Relaxed structures: CdS

In CdS, one S atom in 12 (site 1 of 2) was replaced by Cl, As or Se. All runs used one cell of 24 atoms, in which the atoms and the lattice relaxed.

CdS (Pmmn), relaxed in r2SCAN+rVV10:
{"group": "Pmmn", "origin": 2, "cell": {"a": 4.162, "b": 12.894, "c": 6.085}, "sites": [["Cd", "2a", 0.25, 0.25, 0.0877], ["Cd", "4e", 0.25, 0.6047, 0.4197], ["S", "2b", 0.25, 0.75, 0.1475], ["S", "4e", 0.25, 0.0944, 0.34]]}

Cl substituting for S (site 1 of 2) in CdS (Pmmn), 1 in 12, relaxed in r2SCAN:
{"group": "Amm2", "cell": {"a": 13.061, "b": 8.436, "c": 12.407}, "sites": [["Cd", "2b", 0.5, 0, 0.2058], ["Cd", "2b", 0.5, 0, 0.7067], ["Cd", "4c", 0.1498, 0, 0.5474], ["Cd", "4c", 0.1555, 0, 0.0295], ["Cd", "4d", 0, 0.2348, 0.8044], ["Cd", "8f", 0.3577, 0.2477, 0.4588], ["Cl", "2a", 0, 0, 0.1735], ["S", "2a", 0, 0, 0.6765], ["S", "4c", 0.3472, 0, 0.5774], ["S", "4c", 0.3488, 0, 0.0744], ["S", "4e", 0.5, 0.2493, 0.3217], ["S", "8f", 0.1559, 0.244, 0.4231]]}

Cl substituting for S (site 1 of 2) in CdS (Pmmn), 1 in 12, relaxed in PBEsol:
{"group": "Amm2", "cell": {"a": 12.879, "b": 8.361, "c": 12.406}, "sites": [["Cd", "2b", 0.5, 0, 0.2041], ["Cd", "2b", 0.5, 0, 0.7046], ["Cd", "4c", 0.1492, 0, 0.5499], ["Cd", "4c", 0.1544, 0, 0.0312], ["Cd", "4d", 0, 0.2351, 0.8062], ["Cd", "8f", 0.3585, 0.248, 0.4567], ["Cl", "2a", 0, 0, 0.1761], ["S", "2a", 0, 0, 0.6795], ["S", "4c", 0.3481, 0, 0.5741], ["S", "4c", 0.3498, 0, 0.0715], ["S", "4e", 0.5, 0.2494, 0.319], ["S", "8f", 0.1554, 0.2434, 0.4264]]}

Cl substituting for S (site 1 of 2) in CdS (Pmmn), 1 in 12, relaxed in r2SCAN+rVV10:
{"group": "Amm2", "cell": {"a": 13.068, "b": 8.378, "c": 12.235}, "sites": [["Cd", "2b", 0.5, 0, 0.2068], ["Cd", "2b", 0.5, 0, 0.7082], ["Cd", "4c", 0.1497, 0, 0.5462], ["Cd", "4c", 0.155, 0, 0.0277], ["Cd", "4d", 0, 0.2363, 0.8029], ["Cd", "8f", 0.3576, 0.2478, 0.4606], ["Cl", "2a", 0, 0, 0.1712], ["S", "2a", 0, 0, 0.6748], ["S", "4c", 0.3457, 0, 0.581], ["S", "4c", 0.3469, 0, 0.0781], ["S", "4e", 0.5, 0.2491, 0.3238], ["S", "8f", 0.1574, 0.2434, 0.4193]]}

As substituting for S (site 1 of 2) in CdS (Pmmn), 1 in 12, spin-polarized, relaxed in r2SCAN:
{"group": "Amm2", "cell": {"a": 12.959, "b": 8.355, "c": 12.441}, "sites": [["As", "2a", 0, 0, 0.1816], ["Cd", "2b", 0.5, 0, 0.2015], ["Cd", "2b", 0.5, 0, 0.7013], ["Cd", "4c", 0.1456, 0, 0.5425], ["Cd", "4c", 0.1527, 0, 0.0522], ["Cd", "4d", 0, 0.2439, 0.8024], ["Cd", "8f", 0.3553, 0.2475, 0.4536], ["S", "2a", 0, 0, 0.6785], ["S", "4c", 0.3466, 0, 0.5739], ["S", "4c", 0.3513, 0, 0.0693], ["S", "4e", 0.5, 0.2493, 0.3182], ["S", "8f", 0.1552, 0.2481, 0.9265]]}

As substituting for S (site 1 of 2) in CdS (Pmmn), 1 in 12, spin-polarized, relaxed in PBEsol:
{"group": "Amm2", "cell": {"a": 12.785, "b": 8.355, "c": 12.308}, "sites": [["As", "2a", 0, 0, 0.186], ["Cd", "2b", 0.5, 0, 0.1998], ["Cd", "2b", 0.5, 0, 0.6993], ["Cd", "4c", 0.1445, 0, 0.5446], ["Cd", "4c", 0.1535, 0, 0.056], ["Cd", "4d", 0, 0.2434, 0.8027], ["Cd", "8f", 0.3551, 0.2468, 0.4509], ["S", "2a", 0, 0, 0.6819], ["S", "4c", 0.347, 0, 0.5702], ["S", "4c", 0.3526, 0, 0.0646], ["S", "4e", 0.5, 0.2492, 0.3146], ["S", "8f", 0.1536, 0.2475, 0.9309]]}

As substituting for S (site 1 of 2) in CdS (Pmmn), 1 in 12, spin-polarized, relaxed in r2SCAN+rVV10:
{"group": "Amm2", "cell": {"a": 12.954, "b": 8.298, "c": 12.318}, "sites": [["As", "2a", 0, 0, 0.1807], ["Cd", "2b", 0.5, 0, 0.2025], ["Cd", "2b", 0.5, 0, 0.7019], ["Cd", "4c", 0.1454, 0, 0.5411], ["Cd", "4c", 0.1526, 0, 0.0516], ["Cd", "4d", 0, 0.2434, 0.8017], ["Cd", "8f", 0.3554, 0.2474, 0.4545], ["S", "2a", 0, 0, 0.6768], ["S", "4c", 0.3453, 0, 0.5766], ["S", "4c", 0.3504, 0, 0.0718], ["S", "4e", 0.5, 0.2494, 0.3195], ["S", "8f", 0.1562, 0.2476, 0.9238]]}

Se substituting for S (site 1 of 2) in CdS (Pmmn), 1 in 12, relaxed in r2SCAN:
{"group": "Amm2", "cell": {"a": 12.92, "b": 8.406, "c": 12.423}, "sites": [["Cd", "2b", 0.5, 0, 0.2042], ["Cd", "2b", 0.5, 0, 0.7038], ["Cd", "4c", 0.146, 0, 0.5428], ["Cd", "4c", 0.1502, 0, 0.0416], ["Cd", "4d", 0, 0.2414, 0.8006], ["Cd", "8f", 0.3559, 0.2489, 0.4567], ["S", "2a", 0, 0, 0.6779], ["S", "4c", 0.3469, 0, 0.5748], ["S", "4c", 0.3494, 0, 0.0729], ["S", "4e", 0.5, 0.2498, 0.3199], ["S", "8f", 0.1555, 0.2495, 0.4251], ["Se", "2a", 0, 0, 0.1812]]}

Se substituting for S (site 1 of 2) in CdS (Pmmn), 1 in 12, relaxed in PBEsol:
{"group": "Amm2", "cell": {"a": 12.753, "b": 8.334, "c": 12.404}, "sites": [["Cd", "2b", 0.5, 0, 0.202], ["Cd", "2b", 0.5, 0, 0.7015], ["Cd", "4c", 0.1454, 0, 0.5453], ["Cd", "4c", 0.1497, 0, 0.044], ["Cd", "4d", 0, 0.2411, 0.8029], ["Cd", "8f", 0.3566, 0.2489, 0.4542], ["S", "2a", 0, 0, 0.6808], ["S", "4c", 0.3477, 0, 0.5715], ["S", "4c", 0.3503, 0, 0.0696], ["S", "4e", 0.5, 0.2498, 0.3169], ["S", "8f", 0.1547, 0.2494, 0.4285], ["Se", "2a", 0, 0, 0.1843]]}

Se substituting for S (site 1 of 2) in CdS (Pmmn), 1 in 12, relaxed in r2SCAN+rVV10:
{"group": "Amm2", "cell": {"a": 12.915, "b": 8.354, "c": 12.288}, "sites": [["Cd", "2b", 0.5, 0, 0.2056], ["Cd", "2b", 0.5, 0, 0.7049], ["Cd", "4c", 0.146, 0, 0.5412], ["Cd", "4c", 0.1501, 0, 0.0402], ["Cd", "4d", 0, 0.241, 0.7996], ["Cd", "8f", 0.3561, 0.249, 0.4582], ["S", "2a", 0, 0, 0.676], ["S", "4c", 0.3457, 0, 0.5777], ["S", "4c", 0.3482, 0, 0.0759], ["S", "4e", 0.5, 0.2499, 0.3215], ["S", "8f", 0.1568, 0.2495, 0.4221], ["Se", "2a", 0, 0, 0.1797]]}
